Computed properties of LaTi2CoIr (Cmcm)

LaTi2CoIr was built from LaTi2Ir2 (I4/mmm) by replacing 50% of the Ir by Co in an ordered pattern.

We optimised the atoms and lattice with plane-wave r2SCAN, keeping the symmetry. For comparison we relaxed it with the hybrid HSE06, PBEsol and the machine-learned potential PET-OMat-S.

Computing times, on virtual CPUs of a shared AMD EPYC server
Method | k-points | One run
r2SCAN | 6×5×6 | 89 s on 1 CPU
PBEsol | 6×5×6 | 73 s on 1 CPU
r2SCAN (second run) | 6×5×6 | 86 s on 1 CPU
HSE06 | 6×5×6 | 97 s on 6 CPUs
PET-OMat-S | n/a | under 1 s on 1 CPU
One run is the wall time to compute the 10-atom cell from scratch, at fixed geometry with those k-points, plus any analysis of its bands, orbitals and charges, which differs between methods.

The properties listed below are for a state with no moment on Co. HSE06 tends to make a metal's bands too wide and its moments too large, so a GGA is often nearer to measurement. The density of states is a broadened average over interpolated bands, and can be 20% or more from the value at the Fermi level itself.

The crystal is orthorhombic (Cmcm). Its primitive cell in fractional coordinates:
a, b, c = 6.021, 6.009, 5.997 Å; α, β, γ = 90°, 120.13°, 90°
Ti 0.9929 0.75 0.5
Ti 0.5071 0.25 0.5
Ti 0.5071 0.75 0.5
Ti 0.9929 0.25 0.5
La 0.0019 0 0.0039
La 0.4981 0.5 0.9961
Ir 0.1134 0.5 0.2268
Ir 0.3866 0 0.7732
Co 0.6311 0 0.2621
Co 0.8689 0.5 0.7379

Property | r2SCAN | HSE06 | PBEsol | PET-OMat-S
Formation energy (eV/atom) | −0.505 | −0.421 | −0.500 | −0.531
Volume per atom (Å³) | 18.77 | 18.59 | 18.25 | 19.04
Bulk modulus (GPa) | n/a | 127 | 131 | 110
Density of states within 0.4 eV of E_F (states/eV per atom) | 0.86 | 0.71 | 0.87 | n/a
Shear modulus (GPa) | n/a | 26 | 33 | 25
Debye temperature from elasticity (K) | n/a | 219 | 246 | 217

It has no band gap in r2SCAN. It has none in HSE06 either.

At 0 K, r2SCAN finds no imaginary vibration at the zone centre. Its r2SCAN energy of mixing from LaTi2Ir2 and LaTi2Co2 in the I4/mmm structure is −11 meV/atom.